Crystal record: RuPt3Ni4Ge4 (P3m1)

This crystal was built from PdCo3Ni4Ge4 (P3m1; itself made from Ni2Ge by substitution) by replacing Pd by Ru, then replacing Co by Pt.

How was it computed?
The geometry is from PBEsol (VASP, 500 eV cutoff) under symmetry constraints. Values from the machine-learned potential PET-OMat-S and r2SCAN (VASP) follow a separate relaxation.

Computing times, on virtual CPUs of a shared Intel Xeon server
Method | k-points | One run
PBEsol (VASP) | 10×10×3 | 2.4 min on 4 CPUs
r2SCAN (VASP) | 10×10×3 | 2.5 min on 16 CPUs
TM (VASP) | 10×10×3 | 6.9 min on 6 CPUs
mBEEF (VASP) | 10×10×3 | 5.4 min on 6 CPUs
PET-OMat-S | n/a | under 1 s on 1 CPU
One run is the wall time to compute the 12-atom cell from scratch, at fixed geometry with those k-points, plus any analysis of its bands, orbitals and charges, which differs between methods.

The properties listed below are for a state with no moment on Ni. The density of states is a broadened average over interpolated bands, and can be 20% or more from the value at the Fermi level itself. A review of the runs doubts the volume per atom, density of states and formation energy from r2SCAN (VASP) and PET-OMat-S, as this method may have relaxed the cell to another structure than the given one.

What does the calculation predict?
Property | PBEsol | PET-OMat-S | r2SCAN
Formation energy (eV/atom) | −0.236 | −0.205 | −0.205
Volume per atom (Å³) | 13.50 | 14.45 | 14.21
Bulk modulus (GPa) | n/a | 132 | n/a
Density of states within 0.4 eV of E_F (states/eV per atom) | 0.61 | n/a | 0.51

It has no band gap in PBEsol.

What is known of its stability?
At 0 K, PET-OMat-S finds no imaginary vibration in a supercell of 48 atoms.

Where are the atoms?
The crystal is trigonal (P3m1). Its primitive cell in POSCAR format:
RuPt3Ni4Ge4
1.0
4.1149 0 0
-2.0574 3.5636 0
0 0 11.0482
Pt Ni Ge Ru
3 4 4 1
Direct
0.6667 0.3333 0.1068
0.6667 0.3333 0.6231
0 0 0.4875
0 0 0.9871
0 0 0.2311
0.3333 0.6667 0.8862
0 0 0.7603
0.6667 0.3333 0.3824
0.3333 0.6667 0.1345
0.6667 0.3333 0.8783
0.3333 0.6667 0.6704
0.3333 0.6667 0.3523